Trigonal Cs2AgRhCl6 from first principles

This crystal was built from Cs2LiRhCl6 (P-3m1; itself a constructed crystal) by replacing Li by Ag.

r2SCAN: meta-GGA DFT (our DFT code), gave the structure
HSE06: hybrid DFT (VASP), at the r2SCAN geometry
PBEsol: plane-wave DFT (our DFT code), relaxed for itself

Computing times, on virtual CPUs of a shared AMD EPYC server
Method | k-points | One run
r2SCAN (our DFT code) | 4×4×4 | 42 s on 1 CPU
PBEsol (our DFT code) | 4×4×4 | 24 s on 1 CPU
r2SCAN+D3(BJ)+SOC (our DFT code) | 4×4×4 | 2.9 min on 2 CPUs
DD-RSH-CAM (our DFT code) | 2×2×2 | 51 s on 1 CPU
HSE06 (VASP) | 3×3×3 | not given
One run is the wall time to compute the 10-atom cell from scratch, at fixed geometry with those k-points, plus any analysis of its bands, orbitals and charges, which differs between methods. One run of DD-RSH-CAM (our DFT code) leaves out the run for its permittivity. Semilocal runs correct the energies, forces and stresses of HSE06 (VASP) for a coarse k-mesh, and a single run's time leaves them out.

The HSE06 k-mesh is coarse, which can put its gap about 0.05 eV off.

{"space_group": "P-3m1 (No. 164)", "abc_angstrom": [7.215, 7.215, 6.547], "angles": [90, 90, 120], "sites": [["Ag", "1a", 0, 0, 0], ["Cl", "6i", 0.1558, 0.3116, 0.2924], ["Rh", "1b", 0, 0, 0.5], ["Cs", "2d", 0.6667, 0.3333, 0.2685]]}

At 0 K, r2SCAN finds no imaginary vibration at the zone centre.

Property | Method and value
Band gap (eV) | r2SCAN gives 1.67, HSE06 gives 2.92, PBEsol gives 1.36
Formation energy (eV/atom) | r2SCAN gives −1.450, PBEsol gives −1.247
Volume per atom (Å³) | r2SCAN gives 29.52, PBEsol gives 28.58
Mean static permittivity | r2SCAN gives 6.5, PBEsol gives 6.9
Bulk modulus (GPa) | PBEsol gives 10
Harmonic-mean electron mass (m_e) | r2SCAN gives 1.659, HSE06 gives 1.517, PBEsol gives 1.500

In r2SCAN the gap is indirect; the valence edge is mainly Cl p, Ag d and Rh d; the conduction edge is mainly Rh d and Cl p. The hybrid DD-RSH-CAM in our DFT code disagrees on the band gap, giving 5.13 eV.

A sample of this composition has been made, with a cell that fits R-3m (Liu et al., 2024).